Computed properties of CsKAuSb (Ama2)

This crystal was modelled from RbKAuSb (Ama2) by replacing Rb by Cs.

Structure relaxed by r2SCAN in our DFT code. Also run on that structure: the hybrid HSE06 (VASP). Relaxed separately: PBEsol (our DFT code) and the machine-learned potential MACE-MPA-0.

Computing times, on virtual CPUs of a shared Intel Xeon server
Method | k-points | One run
r2SCAN (our DFT code) | 4×4×4 | 3.6 min on 1 CPU
PBEsol (our DFT code) | 4×4×4 | 2 min on 1 CPU
TPSS (VASP) | 4×4×4 | not given
r2SCAN-L (VASP) | 4×4×4 | not given
N12-SX (VASP) | 2×2×2 | not given
HSE06 (VASP) | 2×2×2 | not given
MACE-MPA-0 | n/a | under 1 s on 1 CPU
One run is the wall time to compute the 8-atom cell from scratch, at fixed geometry with those k-points, plus any analysis of its bands, orbitals and charges, which differs between methods.

Spin-orbit coupling is left out of the properties listed below, though the crystal holds Sb.

The crystal is orthorhombic (Ama2). Its primitive cell in extended XYZ format, in Å:
8
Lattice="7.0558 0 0 0 3.9387 5.588 0 -3.9387 5.588" pbc="T T T"
K 1.764 -1.412 7.462
K 5.292 1.412 7.462
Cs 1.764 2.527 5.567
Cs 5.292 -2.527 5.567
Sb 1.764 -1.976 3.743
Sb 5.292 1.976 3.743
Au 0 0 3.519
Au 3.528 0 3.519

Property | Method and value
Band gap (eV) | r2SCAN gives 1.54, HSE06 gives 1.82, PBEsol gives 1.23
Formation energy (eV/atom) | r2SCAN gives −0.609, PBEsol gives −0.468, MACE-MPA-0 gives −0.498
Volume per atom (Å³) | r2SCAN gives 38.82, PBEsol gives 37.00, MACE-MPA-0 gives 39.48
Mean static permittivity | r2SCAN gives 12.0
Bulk modulus (GPa) | PBEsol gives 16, MACE-MPA-0 gives 16
Harmonic-mean electron mass (m_e) | PBEsol gives 0.656
Mean electronic permittivity | r2SCAN gives 6.58
Shear modulus (GPa) | PBEsol gives 6, MACE-MPA-0 gives 6
Debye temperature from elasticity (K) | PBEsol gives 102, MACE-MPA-0 gives 110

In r2SCAN the gap is nearly direct. LDA in the program VASP disagrees on the harmonic-mean electron mass, giving 0.371 m_e.

At 0 K, r2SCAN finds no imaginary vibration at the zone centre.